Relaxed structures: PbO

In PbO, a fraction x of the Pb atoms was replaced by Sr. Every composition used one cell of 8 atoms with 4 of these sites, and the atoms and the lattice relaxed.

PbO (Pbcm), relaxed in LDA (SIESTA):
{"group": "Pbcm", "cell": {"a": 5.822, "b": 5.213, "c": 4.788}, "sites": [["O", "4d", 0.1469, 0.5673, 0.75], ["Pb", "4d", 0.2365, 0.5008, 0.25]]}

SrPb3O4 (Pm), relaxed in rVV10 (our DFT code):
{"group": "Pm", "cell": {"a": 5.364, "b": 5.046, "c": 5.524, "beta": 91.34}, "sites": [["O", "1a", 0.0124, 0, 0.8152], ["O", "1a", 0.576, 0, 0.232], ["O", "1b", 0.4365, 0.5, 0.8265], ["O", "1b", 0.9343, 0.5, 0.1471], ["Pb", "1a", 0.0059, 0, 0.233], ["Pb", "1b", 0.0109, 0.5, 0.7429], ["Pb", "1b", 0.5138, 0.5, 0.2406], ["Sr", "1a", 0.5102, 0, 0.7627]]}

SrPbO2 (Pmc21), relaxed in rVV10 (our DFT code):
{"group": "Pmc2_1", "cell": {"a": 5.167, "b": 5.358, "c": 5.227}, "sites": [["O", "2a", 0, 0.251, 0.4877], ["O", "2b", 0.5, 0.1788, 0.034], ["Pb", "2b", 0.5, 0.2502, 0.4862], ["Sr", "2a", 0, 0.2443, 0.9921]]}

SrPbO2 (Pmc21), relaxed in LDA (SIESTA):
{"group": "Pmc2_1", "cell": {"a": 5.057, "b": 5.219, "c": 5.081}, "sites": [["O", "2a", 0, 0.2504, 0.4925], ["O", "2b", 0.5, 0.188, 0.0187], ["Pb", "2b", 0.5, 0.2526, 0.4936], ["Sr", "2a", 0, 0.2448, 0.9951]]}

Sr3PbO4 (Amm2), relaxed in rVV10 (our DFT code):
{"group": "Amm2", "cell": {"a": 5.203, "b": 7.397, "c": 7.373}, "sites": [["O", "2b", 0.5, 0, 0.0047], ["O", "2b", 0.5, 0, 0.505], ["O", "4d", 0, 0.2332, 0.2372], ["Pb", "2a", 0, 0, 0.0075], ["Sr", "2a", 0, 0, 0.5024], ["Sr", "4e", 0.5, 0.2493, 0.253]]}

SrO (Fm-3m), relaxed in r2SCAN+rVV10 (our DFT code):
{"group": "Fm-3m", "cell": {"a": 5.141}, "sites": [["O", "4a", 0, 0, 0], ["Sr", "4b", 0, 0, 0.5]]}

SrO (Fm-3m), relaxed in rVV10 (our DFT code):
{"group": "Fm-3m", "cell": {"a": 5.192}, "sites": [["O", "4a", 0, 0, 0], ["Sr", "4b", 0, 0, 0.5]]}
